Relaxed structures: MnGaGe

Films of MnGaGe were cut with (001) or (100) faces. Each has the bulk's composition, and bare surfaces. Indices refer to the conventional cell of the ordered crystal (I4/mmm). The in-plane lattice was held at the bulk's, and all atoms relaxed.

The (001) surface of MnGaGe (I4/mmm), 11.5 Å film, spin-polarized, relaxed in r2SCAN:
12
Lattice="4.0074 0 0 0 4.0074 0 0 0 22.0581" pbc="T T F"
Ge 0 0 6.208
Ga 2.004 2.004 6.227
Mn 2.004 0 8.053
Mn 0 2.004 8.053
Ge 0 0 9.756
Ga 2.004 2.004 9.815
Ga 0 0 12.243
Ge 2.004 2.004 12.302
Mn 2.004 0 14.005
Mn 0 2.004 14.005
Ga 0 0 15.831
Ge 2.004 2.004 15.85

The (100) surface of MnGaGe (I4/mmm), 7.8 Å film, spin-polarized, relaxed in r2SCAN:
24
Lattice="11.7818 0 0 0 4.0074 0 0 0 18.8226" pbc="T T F"
Mn 0 0 6.126
Ge 1.605 2.004 6.247
Ge 10.177 2.004 6.247
Mn 5.891 0 6.396
Ga 4.153 2.004 6.442
Ga 7.629 2.004 6.442
Ga 1.736 0 8.196
Ga 10.046 0 8.196
Ge 4.211 0 8.394
Ge 7.571 0 8.394
Mn 0 2.004 8.433
Mn 5.891 2.004 8.565
Mn 0 0 10.258
Mn 5.891 0 10.39
Ge 1.68 2.004 10.429
Ge 10.102 2.004 10.429
Ga 4.155 2.004 10.627
Ga 7.627 2.004 10.627
Ga 1.738 0 12.381
Ga 10.044 0 12.381
Mn 0 2.004 12.427
Ge 4.286 0 12.575
Ge 7.496 0 12.575
Mn 5.891 2.004 12.697

The (100) surface of MnGaGe (I4/mmm), 7.8 Å film, spin-polarized, relaxed in PBEsol:
24
Lattice="11.4773 0 0 0 3.8818 0 0 0 18.8226" pbc="T T F"
Ge 1.515 1.941 6.32
Ge 9.962 1.941 6.32
Ga 4.128 1.941 6.391
Ga 7.349 1.941 6.391
Mn 0 0 6.543
Mn 5.739 0 6.626
Ga 1.696 0 8.35
Ge 4.107 0 8.429
Ge 7.37 0 8.429
Ga 9.781 0 8.35
Mn 0 1.941 8.492
Mn 5.739 1.941 8.578
Mn 0 0 10.245
Mn 5.739 0 10.331
Ge 1.632 1.941 10.393
Ge 9.846 1.941 10.393
Ga 4.042 1.941 10.472
Ga 7.435 1.941 10.472
Mn 0 1.941 12.197
Mn 5.739 1.941 12.28
Ga 1.61 0 12.431
Ga 9.867 0 12.431
Ge 4.224 0 12.502
Ge 7.254 0 12.502
